Relaxed structures: Ta2O5

In Ta2O5, a fraction x of the Ta atoms was replaced by Nb. Every composition used one cell of 14 atoms with 4 of these sites, and the atoms and the lattice relaxed.

Ta3NbO10 (Pm), relaxed in PBE (Quantum ESPRESSO):
{"group": "Pm", "cell": {"a": 5.736, "b": 3.598, "c": 12.065, "beta": 90.03}, "sites": [["Nb", "1b", 0.1538, 0.5, 0.8588], ["O", "1a", 0.2332, 0, 0.3854], ["O", "1a", 0.2651, 0, 0.8845], ["O", "1a", 0.7334, 0, 0.1144], ["O", "1a", 0.7682, 0, 0.6154], ["O", "1b", 0.0001, 0.5, 0.0002], ["O", "1b", 0.0971, 0.5, 0.2339], ["O", "1b", 0.4036, 0.5, 0.7332], ["O", "1b", 0.5011, 0.5, 0.4995], ["O", "1b", 0.597, 0.5, 0.266], ["O", "1b", 0.9039, 0.5, 0.7671], ["Ta", "1b", 0.3441, 0.5, 0.3583], ["Ta", "1b", 0.6557, 0.5, 0.6415], ["Ta", "1b", 0.8437, 0.5, 0.1419]]}

TaNb3O10 (Pm), relaxed in PBE (Quantum ESPRESSO):
{"group": "Pm", "cell": {"a": 5.717, "b": 3.585, "c": 12.107, "beta": 90.02}, "sites": [["Nb", "1b", 0.1545, 0.5, 0.1404], ["Nb", "1b", 0.3445, 0.5, 0.6412], ["Nb", "1b", 0.655, 0.5, 0.3593], ["O", "1a", 0.2316, 0, 0.6147], ["O", "1a", 0.2701, 0, 0.1157], ["O", "1a", 0.7285, 0, 0.8854], ["O", "1a", 0.77, 0, 0.3845], ["O", "1b", 0.095, 0.5, 0.7668], ["O", "1b", 0.4062, 0.5, 0.2682], ["O", "1b", 0.501, 0.5, 0.5007], ["O", "1b", 0.5947, 0.5, 0.733], ["O", "1b", 0.9063, 0.5, 0.232], ["O", "1b", 0.9999, 0.5, 0.9997], ["Ta", "1b", 0.8425, 0.5, 0.8585]]}

Nb2O5 (Pbam), relaxed in PBE (Quantum ESPRESSO):
{"group": "Pbam", "cell": {"a": 5.704, "b": 12.137, "c": 3.578}, "sites": [["Nb", "4h", 0.1554, 0.8594, 0.5], ["O", "2b", 0, 0, 0.5], ["O", "4g", 0.2283, 0.3846, 0], ["O", "4h", 0.0936, 0.2318, 0.5]]}
